Relaxed structures: Zr3TiO8

In Zr3TiO8, one Zr atom in 12 (4-fold site) was replaced by Nb, Lu or Hf. All runs used one cell of 48 atoms, in which the atoms and the lattice relaxed.

Nb substituting for Zr (4-fold site) in Zr3TiO8 (I-42m), 1 in 12, spin-polarized, relaxed in PBE:
{"group": "I-4", "cell": {"a": 7.162, "c": 21.11}, "sites": [["Nb", "2a", 0, 0, 0], ["O", "8g", 0.0253, 0.754, 0.3295], ["O", "8g", 0.0257, 0.2618, 0.5791], ["O", "8g", 0.0272, 0.7538, 0.8307], ["O", "8g", 0.029, 0.2612, 0.0803], ["O", "8g", 0.042, 0.7486, 0.704], ["O", "8g", 0.0434, 0.7491, 0.2043], ["O", "8g", 0.0435, 0.2461, 0.4536], ["O", "8g", 0.0445, 0.2406, 0.9564], ["Ti", "8g", 0.2477, 0.2478, 0.625], ["Zr", "2b", 0, 0, 0.5], ["Zr", "2c", 0, 0.5, 0.25], ["Zr", "2d", 0, 0.5, 0.75], ["Zr", "4e", 0, 0, 0.2501], ["Zr", "4f", 0, 0.5, 0.0014], ["Zr", "8g", 0.2476, 0.7515, 0.1251]]}

Hf substituting for Zr (4-fold site) in Zr3TiO8 (I-42m), 1 in 12, relaxed in PBE:
{"group": "I-4", "cell": {"a": 7.168, "c": 21.117}, "sites": [["Hf", "2a", 0, 0, 0], ["O", "8g", 0.027, 0.2505, 0.5799], ["O", "8g", 0.0272, 0.2486, 0.0798], ["O", "8g", 0.0273, 0.7497, 0.8299], ["O", "8g", 0.0274, 0.7497, 0.33], ["O", "8g", 0.0432, 0.2502, 0.4542], ["O", "8g", 0.0435, 0.2493, 0.9544], ["O", "8g", 0.0436, 0.7501, 0.2042], ["O", "8g", 0.0438, 0.7501, 0.7043], ["Ti", "8g", 0.2499, 0.7501, 0.8751], ["Zr", "2b", 0, 0, 0.5], ["Zr", "2c", 0, 0.5, 0.25], ["Zr", "2d", 0, 0.5, 0.75], ["Zr", "4e", 0, 0, 0.25], ["Zr", "4f", 0, 0.5, 0.5003], ["Zr", "8g", 0.2498, 0.2499, 0.8751]]}
